Relaxed structures: HfCoNiSi2

In HfCoNiSi2, every Ni atom was replaced by Ru, Pd, Ir or Pt. Each began in the structure of HfCoNiSi2, and the atoms and the lattice relaxed within its symmetry.

HfCoNiSi2 (Cmme), relaxed in r2SCAN (VASP):
{"group": "Cmme", "cell": {"a": 5.242, "b": 9.627, "c": 5.216}, "sites": [["Co", "4b", 0.25, 0, 0.5], ["Hf", "4g", 0, 0.25, 0.2537], ["Ni", "4a", 0.25, 0, 0], ["Si", "8m", 0, 0.1305, 0.7479]]}

HfCoRuSi2 (Cmme), relaxed in PBEsol (VASP):
{"group": "Cmme", "cell": {"a": 5.519, "b": 9.409, "c": 5.431}, "sites": [["Co", "4b", 0.25, 0, 0.5], ["Hf", "4g", 0, 0.25, 0.7591], ["Ru", "4a", 0.25, 0, 0], ["Si", "8m", 0, 0.1269, 0.2645]]}

HfCoPdSi2 (Cmme), relaxed in PBEsol (VASP):
{"group": "Cmme", "cell": {"a": 5.353, "b": 9.884, "c": 5.348}, "sites": [["Co", "4b", 0.25, 0, 0.5], ["Hf", "4g", 0, 0.25, 0.2504], ["Pd", "4a", 0.25, 0, 0], ["Si", "8m", 0, 0.1349, 0.7273]]}

HfCoPtSi2 (Cmme), spin-polarized, relaxed in PBEsol (VASP):
{"group": "Cmme", "cell": {"a": 5.37, "b": 9.906, "c": 5.35}, "sites": [["Co", "4b", 0.25, 0, 0.5], ["Hf", "4g", 0, 0.25, 0.245], ["Pt", "4a", 0.25, 0, 0], ["Si", "8m", 0, 0.1354, 0.7218]]}

HfCoPtSi2 (Cmme), held on the lattice of HfCoNiSi2, relaxed in r2SCAN (VASP):
{"group": "Cmme", "cell": {"a": 5.242, "b": 9.627, "c": 5.216}, "sites": [["Co", "4b", 0.25, 0, 0.5], ["Hf", "4g", 0, 0.25, 0.2437], ["Pt", "4a", 0.25, 0, 0], ["Si", "8m", 0, 0.1365, 0.7206]]}

HfCoPtSi2 (Cmme), held on the lattice of HfCoNiSi2, relaxed in PBEsol (VASP):
{"group": "Cmme", "cell": {"a": 5.225, "b": 9.61, "c": 5.21}, "sites": [["Co", "4b", 0.25, 0, 0.5], ["Hf", "4g", 0, 0.25, 0.2417], ["Pt", "4a", 0.25, 0, 0], ["Si", "8m", 0, 0.1364, 0.72]]}
